Trigonal NaTaP2 from first principles

NaTaP2 was derived from NaTaN2 (R-3m) by replacing N by P.

r2SCAN: meta-GGA DFT (VASP), gave the structure
PBEsol: plane-wave DFT (GPAW), relaxed for itself
SevenNet-l3i5: machine-learned potential, relaxed for itself
LDA: all-electron DFT (Elk), at the r2SCAN geometry

Computing times, on virtual CPUs of a shared Intel Xeon server
Method | k-points | One run
r2SCAN (VASP) | 12×12×12 | not given
r2SCAN (GPAW) | 12×12×12 | 14 min on 8 CPUs
PBEsol (GPAW) | 12×12×12 | 4.7 min on 8 CPUs
LDA (Elk) | 12×12×12 | not given
HSE06 (VASP) | 7×7×7 | not given
SevenNet-l3i5 | n/a | under 1 s on 1 CPU
One run is the wall time to compute the 4-atom cell from scratch, at fixed geometry with those k-points, plus any analysis of its bands, orbitals and charges, which differs between methods.

The formation energy's elemental references include orthorhombic P. The Fermi velocity is from interpolated bands, which at times puts it 10 to 20% too low. The density of states is a broadened average over interpolated bands, and can be 20% or more from the value at the Fermi level itself.

The crystal is trigonal (R-3m). Its primitive cell in extended XYZ format, in Å:
4
Lattice="1.7657 3.0583 0 -1.7657 3.0583 0 0 -2.0389 7.1093" pbc="T T T"
P 0 4.078 1.498
P 0 0 5.611
Na 0 2.039 3.555
Ta 0 0 0

Property | Method and value
Formation energy (eV/atom) | r2SCAN gives −0.630, PBEsol gives −0.519, SevenNet-l3i5 gives −0.556
Volume per atom (Å³) | r2SCAN gives 19.20, PBEsol gives 18.64, SevenNet-l3i5 gives 19.21
Bulk modulus (GPa) | SevenNet-l3i5 gives 69
Density of states at E_F (states/eV per atom) | r2SCAN gives 0.25, PBEsol gives 0.35, LDA gives 0.33
Mean Fermi velocity (10⁵ m/s) | r2SCAN gives 5.5, PBEsol gives 4.8, LDA gives 5.3

It has no band gap in r2SCAN, and the states at the Fermi level are mainly Ta d and P p.

At 0 K, SevenNet-l3i5 finds no imaginary vibration in a supercell of 16 atoms.